Relaxed structures: Mo2SSe3

One point defect at a time was put into Mo2SSe3: S vacancy; Se vacancy (site 3 of 3); S interstitial. The perfect cell has 24 atoms. Its lattice was held, and the atoms relaxed.

A neutral Se vacancy (site 3 of 3) in Mo2SSe3 (P3m1), 24-atom cell, relaxed in PBE+D3(BJ) (GPAW):
{"group": "P3m1", "cell": {"a": 6.485, "c": 12.542}, "sites": [["Mo", "1a", 0, 0, 0.7473], ["Mo", "1b", "1/3", "2/3", 0.2577], ["Mo", "3d", 0.3255, 0.1627, 0.2573], ["Mo", "3d", 0.5001, 0.0002, 0.7478], ["S", "1a", 0, 0, 0.3787], ["S", "3d", 0.5034, 0.0068, 0.3774], ["Se", "1b", "1/3", "2/3", 0.6132], ["Se", "1b", "1/3", "2/3", 0.8819], ["Se", "3d", 0.0019, 0.5009, 0.1221], ["Se", "3d", 0.3325, 0.1663, 0.8821], ["Se", "3d", 0.3336, 0.1668, 0.6131]]}

A neutral S interstitial in Mo2SSe3 (P3m1), 24-atom cell, relaxed in PBE+D3(BJ) (GPAW):
25
Lattice="6.4845 0 0 -3.2423 5.6158 0 0 0 12.5424" pbc="T T T"
Se 3.286 0.037 1.721
Se -1.592 2.825 1.687
Se 1.675 2.828 1.721
Se 3.199 5.591 1.895
Mo 1.667 0.962 3.436
Mo 4.862 0.98 3.45
Mo 3.28 3.721 3.45
Mo 0.04 3.767 3.389
S 0.024 0.014 4.928
S 3.268 0.001 4.924
S -1.564 2.841 4.923
S 1.635 2.829 4.924
Se 1.648 0.951 7.405
Se 4.875 0.971 7.416
Se -0.011 3.738 7.425
Se 3.278 3.737 7.416
Mo 3.226 5.606 9.046
Mo -1.61 2.814 9.143
Mo 1.636 2.868 9.067
Mo 0.059 5.598 9.067
S 1.668 0.963 10.352
Se 4.886 0.919 10.797
Se 0.027 3.76 10.82
Se 3.239 3.772 10.797
Se 1.069 0.617 12.371
